Relaxed structures: HfSe2

One point defect at a time was put into a sheet of strained HfSe2: Se vacancy; Hf vacancy. The perfect cell has 36 atoms. Its lattice was held, and the atoms relaxed.

A sheet of HfSe2, under +1% of biaxial strain in its plane, relaxed in PBEsol (GPAW):
36
Lattice="0 12.9758 0 -11.2374 -6.4879 0 0 0 16.1758" pbc="T T F"
Se -9.365 -5.407 6.529
Se -7.492 -2.163 6.529
Se -3.746 -2.163 6.529
Se -9.365 1.081 6.529
Se -5.619 1.081 6.529
Se -1.873 1.081 6.529
Se -7.492 4.325 6.529
Se -3.746 4.325 6.529
Se 0 4.325 6.529
Se -5.619 7.569 6.529
Se -1.873 7.569 6.529
Se 0 10.813 6.529
Hf -9.365 -3.244 8.088
Hf -5.619 -3.244 8.088
Hf -7.492 0 8.088
Hf -3.746 0 8.088
Hf 0 0 8.088
Hf -9.365 3.244 8.088
Hf -5.619 3.244 8.088
Hf -1.873 3.244 8.088
Hf -7.492 6.488 8.088
Hf -3.746 6.488 8.088
Hf 0 6.488 8.088
Hf -1.873 9.732 8.088
Se -7.492 -4.325 9.647
Se -9.365 -1.081 9.647
Se -5.619 -1.081 9.647
Se -1.873 -1.081 9.647
Se -7.492 2.163 9.647
Se -3.746 2.163 9.647
Se 0 2.163 9.647
Se -9.365 5.407 9.647
Se -5.619 5.407 9.647
Se -1.873 5.407 9.647
Se -3.746 8.651 9.647
Se 0 8.651 9.647

A neutral Se vacancy in a sheet of HfSe2, under +1% of biaxial strain in its plane, 36-atom cell, spin-polarized, relaxed in PBEsol (GPAW):
35
Lattice="0 12.9758 0 -11.2374 -6.4879 0 0 0 16.1758" pbc="T T F"
Se -5.619 1.081 6.417
Se -1.873 7.569 6.417
Se -11.159 -2.163 6.549
Se -7.57 -2.163 6.549
Se -3.802 -2.195 6.483
Se -1.834 1.014 6.549
Se -9.365 1.146 6.483
Se -3.69 4.293 6.483
Se -7.453 4.393 6.549
Se -5.658 7.502 6.549
Se -0.039 10.881 6.549
Hf -3.846 -0.033 8.041
Hf -7.47 0.104 8.041
Hf -5.54 3.174 8.041
Hf -3.645 6.455 8.041
Hf -0.021 6.591 8.041
Hf -1.952 9.662 8.041
Hf -5.659 -3.267 8.064
Hf -1.833 3.221 8.064
Hf -9.365 3.29 8.064
Hf -9.365 -2.897 8.292
Hf -0.3 -0.173 8.292
Hf -7.191 6.314 8.292
Se -11.156 -4.372 9.565
Se -7.573 -4.372 9.565
Se -5.644 -1.085 9.63
Se -3.729 2.143 9.63
Se -7.482 2.187 9.63
Se -1.847 5.402 9.63
Se -9.365 5.501 9.565
Se -3.762 8.631 9.63
Se -0.009 8.675 9.63
Se -2.045 -1.181 9.755
Se -9.365 -0.882 9.755
Se -5.446 5.307 9.755

A neutral Hf vacancy in a sheet of HfSe2, under +1% of biaxial strain in its plane, 36-atom cell, spin-polarized, relaxed in PBEsol (GPAW):
35
Lattice="0 12.9758 0 -11.2374 -6.4879 0 0 0 16.1758" pbc="T T F"
Se -7.476 -2.152 6.516
Se -3.771 -2.177 6.514
Se -9.363 1.062 6.516
Se -5.636 1.089 6.516
Se -7.466 4.31 6.514
Se -3.761 4.336 6.516
Se 0 4.355 6.514
Se -5.601 7.577 6.516
Se -1.875 7.55 6.516
Se -9.322 -5.382 6.609
Se -1.916 1.106 6.609
Se 0 10.764 6.609
Hf -9.38 -3.27 8.088
Hf -5.619 -3.244 8.088
Hf -7.492 0 8.088
Hf -3.715 0 8.088
Hf -5.619 3.244 8.088
Hf -1.858 3.217 8.088
Hf -9.38 3.27 8.088
Hf -7.522 6.488 8.088
Hf -3.746 6.488 8.088
Hf 0 6.488 8.088
Hf -1.858 9.758 8.088
Se -1.916 -1.106 9.567
Se 0 2.212 9.567
Se -9.322 5.382 9.567
Se -7.466 -4.31 9.662
Se -9.363 -1.062 9.66
Se -5.636 -1.089 9.66
Se -7.476 2.152 9.66
Se -3.771 2.177 9.662
Se -5.601 5.399 9.66
Se -1.875 5.426 9.66
Se -3.761 8.639 9.66
Se 0 8.621 9.662
